Cubic Ni2ZnSn from first principles

This crystal was built from Pd2ZnGe (F-43m; itself made from Li2ZnGe by substitution) by replacing Ge by Sn, then replacing Pd by Ni.

The geometry is from PBEsol (VASP, 450 eV cutoff) under symmetry constraints. Values from the machine-learned potential PET-OMat-S and LDA (GPAW) follow a separate relaxation.

Computing times, on virtual CPUs of a shared server
Method | k-points | One run
PBEsol (VASP) | 10×10×10 | not given
LDA (GPAW) | 10×10×10 | 59 s on 2 CPUs
PET-OMat-S | n/a | under 1 s on 1 CPU
One run is the wall time to compute the 4-atom cell from scratch, at fixed geometry with those k-points, plus any analysis of its bands, orbitals and charges, which differs between methods.

A machine-learned potential finds that this structure, once disturbed, distorts and gains at least 84 meV per atom. The density of states is a broadened average over interpolated bands, and can be 20% or more from the value at the Fermi level itself. The properties listed below are for a state with no moment on Ni. The Fermi velocity is from interpolated bands, which at times puts it 10 to 20% too low.

data_Ni2ZnSn
_symmetry_space_group_name_H-M 'F-43m'
_symmetry_Int_Tables_number 216
_cell_length_a 6.006
_cell_length_b 6.006
_cell_length_c 6.006
_cell_angle_alpha 90
_cell_angle_beta 90
_cell_angle_gamma 90
loop_
_atom_site_label
_atom_site_fract_x
_atom_site_fract_y
_atom_site_fract_z
Zn1 0.25 0.25 0.75
Sn1 0 0 0.5
Ni1 0.25 0.25 0.25
Ni2 0 0 0

Property | Method and value
Formation energy (eV/atom) | PBEsol gives −0.017, PET-OMat-S gives 0.017, LDA gives −0.016
Volume per atom (Å³) | PBEsol gives 13.54, PET-OMat-S gives 14.12, LDA gives 13.01
Density of states at E_F (states/eV per atom) | PBEsol gives 0.50, LDA gives 0.47
Highest phonon at Γ (cm⁻¹) | PBEsol gives 212, PET-OMat-S gives 200
Mean Fermi velocity (10⁵ m/s) | PBEsol gives 6.4, LDA gives 6.8

It has no band gap in PBEsol, and the states at the Fermi level are mainly Ni d.

At 0 K, PBEsol finds it unstable against strain, though PBEsol in the program GPAW finds no imaginary vibration at the zone centre.